Relaxed structures: AlBiO3

Biaxial strain was applied to AlBiO3 in the (0001) plane. Positive strain is tensile. Indices refer to the conventional cell of the ordered crystal (R-3). The atoms and the rest of the lattice relaxed, so that the only stress is the imposed one.

AlBiO3 (R-3), -1.2% biaxial strain in the (0001) plane, relaxed in PBE+D3(BJ) (doubtful: the reference from which the result counts may be unsound):
{"group": "R-3", "cell": {"a": 4.974, "c": 19.485}, "sites": [["Al", "6c", 0, 0, 0.1665], ["Bi", "6c", 0, 0, 0.394], ["O", "18f", 0.0003, 0.3683, 0.4457]]}

AlBiO3 (R-3), +1.2% biaxial strain in the (0001) plane, relaxed in PBE+D3(BJ) (doubtful: the reference from which the result counts may be unsound):
{"group": "R-3", "cell": {"a": 5.095, "c": 18.614}, "sites": [["Al", "6c", 0, 0, 0.1661], ["Bi", "6c", 0, 0, 0.3918], ["O", "18f", 0.0008, 0.3685, 0.4441]]}

AlBiO3 (R-3), +2.4% biaxial strain in the (0001) plane, relaxed in PBE+D3(BJ) (doubtful):
{"group": "R-3", "cell": {"a": 5.156, "c": 18.149}, "sites": [["Al", "6c", 0, 0, 0.1659], ["Bi", "6c", 0, 0, 0.3903], ["O", "18f", 0.0012, 0.3687, 0.4431]]}

AlBiO3 (R-3), +2.4% biaxial strain in the (0001) plane, other dimensions held, relaxed in PBE+D3(BJ) (doubtful: the reference from which the result counts may be unsound):
{"group": "R-3", "cell": {"a": 5.156, "c": 19.059}, "sites": [["Al", "6c", 0, 0, 0.1663], ["Bi", "6c", 0, 0, 0.3953], ["O", "18f", 0.0007, 0.3673, 0.4457]]}
